Relaxed structures: WSSe

In WSSe, every W atom was replaced by Mo, Sn or Re. Each began in the structure of WSSe, and the atoms and the lattice relaxed within its symmetry.

MoSSe (Pm), relaxed in r2SCAN+D3(BJ) (VASP):
{"group": "Pm", "cell": {"a": 5.598, "b": 3.234, "c": 12.711, "beta": 90.41}, "sites": [["Mo", "1a", 0.3259, 0, 0.2488], ["Mo", "1a", 0.6678, 0, 0.7469], ["Mo", "1b", 0.1739, 0.5, 0.7466], ["Mo", "1b", 0.8322, 0.5, 0.2485], ["S", "1a", 0.3354, 0, 0.6254], ["S", "1a", 0.339, 0, 0.8674], ["S", "1b", 0.161, 0.5, 0.1291], ["S", "1b", 0.8357, 0.5, 0.628], ["Se", "1a", 0.6595, 0, 0.1165], ["Se", "1a", 0.6644, 0, 0.3801], ["Se", "1b", 0.1648, 0.5, 0.3827], ["Se", "1b", 0.8404, 0.5, 0.88]]}

MoSSe (Pm), relaxed in rev-vdW-DF2 (VASP):
{"group": "Pm", "cell": {"a": 5.597, "b": 3.233, "c": 12.725, "beta": 90.45}, "sites": [["Mo", "1a", 0.3254, 0, 0.2487], ["Mo", "1a", 0.6683, 0, 0.7467], ["Mo", "1b", 0.1744, 0.5, 0.7465], ["Mo", "1b", 0.8317, 0.5, 0.2485], ["S", "1a", 0.3356, 0, 0.6242], ["S", "1a", 0.3397, 0, 0.8682], ["S", "1b", 0.1603, 0.5, 0.1281], ["S", "1b", 0.836, 0.5, 0.6268], ["Se", "1a", 0.6586, 0, 0.1151], ["Se", "1a", 0.6641, 0, 0.3817], ["Se", "1b", 0.1645, 0.5, 0.3842], ["Se", "1b", 0.8413, 0.5, 0.8812]]}

SnSSe (Pm), relaxed in r2SCAN+D3(BJ) (VASP):
{"group": "Pm", "cell": {"a": 6.478, "b": 3.744, "c": 12.47, "beta": 100.34}, "sites": [["S", "1a", 0.1226, 0, 0.3717], ["S", "1a", 0.7079, 0, 0.138], ["S", "1b", 0.622, 0.5, 0.3722], ["S", "1b", 0.794, 0.5, 0.867], ["Se", "1a", 0.2984, 0, 0.8799], ["Se", "1a", 0.8749, 0, 0.6189], ["Se", "1b", 0.2031, 0.5, 0.1248], ["Se", "1b", 0.3745, 0.5, 0.6197], ["Sn", "1a", 0.4168, 0, 0.2545], ["Sn", "1a", 0.5883, 0, 0.7494], ["Sn", "1b", 0.0844, 0.5, 0.7493], ["Sn", "1b", 0.9132, 0.5, 0.2547]]}

SnSSe (Pm), relaxed in rev-vdW-DF2 (VASP):
{"group": "Pm", "cell": {"a": 6.535, "b": 3.777, "c": 12.293, "beta": 100.59}, "sites": [["S", "1a", 0.1243, 0, 0.3772], ["S", "1a", 0.7071, 0, 0.1364], ["S", "1b", 0.6238, 0.5, 0.3776], ["S", "1b", 0.7949, 0.5, 0.8689], ["Se", "1a", 0.2994, 0, 0.8824], ["Se", "1a", 0.8729, 0, 0.6132], ["Se", "1b", 0.2021, 0.5, 0.1224], ["Se", "1b", 0.3727, 0.5, 0.6139], ["Sn", "1a", 0.4173, 0, 0.2563], ["Sn", "1a", 0.588, 0, 0.7478], ["Sn", "1b", 0.0838, 0.5, 0.7476], ["Sn", "1b", 0.9136, 0.5, 0.2564]]}

ReSSe (Pm), relaxed in rev-vdW-DF2 (VASP):
{"group": "Pm", "cell": {"a": 5.828, "b": 3.086, "c": 12.84, "beta": 90.93}, "sites": [["Re", "1a", 0.2736, 0, 0.7549], ["Re", "1a", 0.6376, 0, 0.2512], ["Re", "1b", 0.2221, 0.5, 0.2509], ["Re", "1b", 0.8687, 0.5, 0.7543], ["S", "1a", 0.3471, 0, 0.1195], ["S", "1a", 0.3542, 0, 0.3824], ["S", "1b", 0.1566, 0.5, 0.8861], ["S", "1b", 0.8674, 0.5, 0.356], ["Se", "1a", 0.6304, 0, 0.6364], ["Se", "1a", 0.6408, 0, 0.8728], ["Se", "1b", 0.1406, 0.5, 0.6062], ["Se", "1b", 0.861, 0.5, 0.1294]]}

ReSSe (Pm), held on the lattice of WSSe, relaxed in r2SCAN+D3(BJ) (VASP):
{"group": "Pm", "cell": {"a": 5.595, "b": 3.232, "c": 12.788, "beta": 90.43}, "sites": [["Re", "1a", 0.2835, 0, 0.2457], ["Re", "1a", 0.6297, 0, 0.749], ["Re", "1b", 0.2134, 0.5, 0.7491], ["Re", "1b", 0.8734, 0.5, 0.2459], ["S", "1a", 0.3284, 0, 0.6196], ["S", "1a", 0.3349, 0, 0.8788], ["S", "1b", 0.1675, 0.5, 0.1162], ["S", "1b", 0.8475, 0.5, 0.6432], ["Se", "1a", 0.6497, 0, 0.1269], ["Se", "1a", 0.6521, 0, 0.3646], ["Se", "1b", 0.168, 0.5, 0.3908], ["Se", "1b", 0.8519, 0.5, 0.8703]]}

ReSSe (Pm), held on the lattice of WSSe, relaxed in rev-vdW-DF2 (VASP):
{"group": "Pm", "cell": {"a": 5.599, "b": 3.235, "c": 12.802, "beta": 90.45}, "sites": [["Re", "1a", 0.2829, 0, 0.2454], ["Re", "1a", 0.6307, 0, 0.7488], ["Re", "1b", 0.215, 0.5, 0.7489], ["Re", "1b", 0.8716, 0.5, 0.2457], ["S", "1a", 0.3296, 0, 0.6175], ["S", "1a", 0.3366, 0, 0.8808], ["S", "1b", 0.1661, 0.5, 0.1145], ["S", "1b", 0.8482, 0.5, 0.6419], ["Se", "1a", 0.649, 0, 0.1247], ["Se", "1a", 0.6515, 0, 0.3667], ["Se", "1b", 0.166, 0.5, 0.393], ["Se", "1b", 0.8529, 0.5, 0.8721]]}
